Computed properties of TiV3Pd8 (C2/m)

TiV3Pd8 was modelled from VPd2 (Immm) by replacing 25% of the V by Ti in an ordered pattern.

Method
The geometry is from r2SCAN (our DFT code, 500 eV cutoff) under symmetry constraints. Single-point runs followed with the hybrid HSE06 (our DFT code) and the hybrid HISS (our DFT code). Values from the machine-learned potential SevenNet-0 follow a separate relaxation.

Computing times, on virtual CPUs of a shared AMD EPYC server
Method | k-points | One run
r2SCAN (our DFT code) | 7×5×5 | 98 s on 1 CPU
r2SCAN (VASP) | 7×5×5 | not given
r2SCAN (our DFT code, second run) | 7×5×5 | 54 s on 1 CPU
HSE06 (our DFT code) | 7×5×5 | 2.1 min on 8 CPUs
HISS (our DFT code) | 7×5×5 | 2.6 min on 8 CPUs
SevenNet-0 | n/a | under 1 s on 1 CPU
One run is the wall time to compute the 12-atom cell from scratch, at fixed geometry with those k-points, plus any analysis of its bands, orbitals and charges, which differs between methods.

HSE06 tends to make a metal's bands too wide and its moments too large, so a GGA is often nearer to measurement. HISS tends to make a metal's bands too wide and its moments too large, so a GGA is often nearer to measurement. HISS is a doubly range-separated hybrid on PBE, with exact exchange only at middle range. The density of states is a broadened average over interpolated bands, and can be 20% or more from the value at the Fermi level itself.

Properties
Property | Method and value
Formation energy (eV/atom) | r2SCAN gives −0.371, SevenNet-0 gives −0.377
Volume per atom (Å³) | r2SCAN gives 14.35, SevenNet-0 gives 14.89
Bulk modulus (GPa) | SevenNet-0 gives 168
Density of states within 0.4 eV of E_F (states/eV per atom) | r2SCAN gives 0.79, HSE06 gives 0.60, HISS gives 0.56

It has no band gap in r2SCAN, and the states at the Fermi level are mainly V d and Pd d. It has none in HSE06 or HISS either.

Stability
At 0 K, PBEsol in our DFT code finds no imaginary vibration at the zone centre, though SevenNet-0 finds it unstable, with imaginary vibration at the zone centre (down to 77i cm⁻¹). Its r2SCAN energy of mixing from VPd2 and TiPd2 in the Immm structure is +4 meV/atom.

Structure
data_TiV3Pd8
_symmetry_space_group_name_H-M 'C2/m'
_symmetry_Int_Tables_number 12
_cell_length_a 9.093
_cell_length_b 8.335
_cell_length_c 4.648
_cell_angle_alpha 90
_cell_angle_beta 102.13
_cell_angle_gamma 90
loop_
_atom_site_label
_atom_site_fract_x
_atom_site_fract_y
_atom_site_fract_z
Ti1 0 0 0
V1 0.2585 0 0.7356
V2 0 0.5 0.5
Pd1 0.2509 0.1625 0.2484
Pd2 0 0.1622 0.5
Pd3 0 0.3394 0